Relaxed structures: InGa2Al3P6

In InGa2Al3P6, every P atom was replaced by N or As. Each began in the structure of InGa2Al3P6, and the atoms and the lattice relaxed within its symmetry.

InGa2Al3P6 (P3m1), relaxed in LDA (VASP):
{"group": "P3m1", "cell": {"a": 3.87, "c": 19.162}, "sites": [["Al", "1a", 0, 0, 0.4961], ["Al", "1c", "2/3", "1/3", 0.0065], ["Al", "1c", "2/3", "1/3", 0.6598], ["Ga", "1a", 0, 0, 0.1704], ["Ga", "1c", "2/3", "1/3", 0.333], ["In", "1a", 0, 0, 0.8352], ["P", "1a", 0, 0, 0.293], ["P", "1a", 0, 0, 0.6195], ["P", "1a", 0, 0, 0.9665], ["P", "1c", "2/3", "1/3", 0.13], ["P", "1c", "2/3", "1/3", 0.4556], ["P", "1c", "2/3", "1/3", 0.7823]]}

InGa2Al3N6 (P3m1), relaxed in LDA (VASP):
{"group": "P3m1", "cell": {"a": 3.174, "c": 15.556}, "sites": [["Al", "1a", 0, 0, 0.4968], ["Al", "1c", "2/3", "1/3", 0.0085], ["Al", "1c", "2/3", "1/3", 0.6545], ["Ga", "1a", 0, 0, 0.1705], ["Ga", "1c", "2/3", "1/3", 0.3356], ["In", "1a", 0, 0, 0.8333], ["N", "1a", 0, 0, 0.2949], ["N", "1a", 0, 0, 0.6176], ["N", "1a", 0, 0, 0.9724], ["N", "1c", "2/3", "1/3", 0.1295], ["N", "1c", "2/3", "1/3", 0.4603], ["N", "1c", "2/3", "1/3", 0.774]]}

InGa2Al3As6 (P3m1), relaxed in LDA (VASP):
{"group": "P3m1", "cell": {"a": 4.016, "c": 19.883}, "sites": [["Al", "1a", 0, 0, 0.4964], ["Al", "1c", "2/3", "1/3", 0.0059], ["Al", "1c", "2/3", "1/3", 0.6603], ["As", "1a", 0, 0, 0.2929], ["As", "1a", 0, 0, 0.6199], ["As", "1a", 0, 0, 0.966], ["As", "1c", "2/3", "1/3", 0.1295], ["As", "1c", "2/3", "1/3", 0.456], ["As", "1c", "2/3", "1/3", 0.7828], ["Ga", "1a", 0, 0, 0.1701], ["Ga", "1c", "2/3", "1/3", 0.3332], ["In", "1a", 0, 0, 0.8351]]}

InGa2Al3As6 (P3m1), held on the lattice of InGa2Al3P6, relaxed in LDA (VASP):
{"group": "P3m1", "cell": {"a": 3.87, "c": 19.163}, "sites": [["Al", "1a", 0, 0, 0.4961], ["Al", "1c", "2/3", "1/3", 0.0063], ["Al", "1c", "2/3", "1/3", 0.6595], ["As", "1a", 0, 0, 0.293], ["As", "1a", 0, 0, 0.6194], ["As", "1a", 0, 0, 0.9668], ["As", "1c", "2/3", "1/3", 0.1298], ["As", "1c", "2/3", "1/3", 0.4558], ["As", "1c", "2/3", "1/3", 0.7818], ["Ga", "1a", 0, 0, 0.1702], ["Ga", "1c", "2/3", "1/3", 0.333], ["In", "1a", 0, 0, 0.8363]]}
